Relaxed structures: Nb5S8

Biaxial strain was applied to a sheet of Nb5S8 in its plane. Positive strain is tensile. Only the atoms relaxed in the strained cells.

A sheet of Nb5S8, relaxed in PBE (VASP):
13
Lattice="5.8019 0 0 0 3.2858 0 0 0 22.5341" pbc="T T F"
S 1.84 0 6.464
S 4.743 1.643 6.483
Nb 5.735 0 8.034
Nb 2.795 1.643 8.048
S 1.847 0 9.648
S 4.72 1.643 9.673
Nb 0 0 11.267
S 3.955 0 12.886
S 1.082 1.643 12.861
Nb 0.067 0 14.501
Nb 3.007 1.643 14.486
S 3.962 0 16.071
S 1.059 1.643 16.051

A sheet of Nb5S8, +0.8% biaxial strain in its plane, relaxed in PBE (VASP):
13
Lattice="5.8482 0 0 0 3.3122 0 0 0 22.5341" pbc="T T F"
S 1.858 0 6.489
S 4.781 1.656 6.509
Nb 5.784 0 8.048
Nb 2.817 1.656 8.066
S 1.86 0 9.656
S 4.764 1.656 9.679
Nb 0 0 11.267
S 3.988 0 12.878
S 1.084 1.656 12.855
Nb 0.065 0 14.486
Nb 3.031 1.656 14.468
S 3.99 0 16.045
S 1.067 1.656 16.025

A sheet of Nb5S8, +1.6% biaxial strain in its plane, relaxed in PBE (VASP):
13
Lattice="5.8947 0 0 0 3.3385 0 0 0 22.5341" pbc="T T F"
S 1.877 0 6.515
S 4.82 1.669 6.535
Nb 5.833 0 8.063
Nb 2.84 1.669 8.084
S 1.873 0 9.665
S 4.807 1.669 9.684
Nb 0 0 11.267
S 1.087 1.669 12.85
S 4.022 0 12.87
Nb 0.062 0 14.472
Nb 3.055 1.669 14.451
S 4.018 0 16.019
S 1.075 1.669 15.999

A sheet of Nb5S8, +3.2% biaxial strain in its plane, relaxed in PBE (VASP):
13
Lattice="5.9875 0 0 0 3.3911 0 0 0 22.5341" pbc="T T F"
S 1.915 0 6.565
S 4.897 1.696 6.587
Nb 5.932 0 8.091
Nb 2.885 1.696 8.119
S 1.9 0 9.681
S 4.895 1.696 9.696
Nb 0 0 11.267
S 1.092 1.696 12.838
S 4.088 0 12.853
Nb 0.056 0 14.443
Nb 3.102 1.696 14.415
S 1.091 1.696 15.947
S 4.073 0 15.969
